Relaxed structures: InCuO

In InCuO, every Cu atom was replaced by Li, Na or Ag. Each began in the structure of InCuO, and the atoms and the lattice relaxed within its symmetry.

InCuO (Cmme), unstable to distortion according to a learned potential, relaxed in PBE (Quantum ESPRESSO) (doubtful):
{"group": "Cmme", "cell": {"a": 6.008, "b": 8.357, "c": 4.431}, "sites": [["Cu", "4e", 0.25, 0.25, 0], ["In", "4d", 0, 0, 0.5], ["O", "4g", 0, 0.25, 0.7633]]}

InAgO (Cmme), unstable to distortion according to a learned potential, relaxed in PBE (Quantum ESPRESSO) (doubtful):
{"group": "Cmme", "cell": {"a": 6.447, "b": 8.482, "c": 4.509}, "sites": [["Ag", "4e", 0.25, 0.25, 0], ["In", "4d", 0, 0, 0.5], ["O", "4g", 0, 0.25, 0.7025]]}
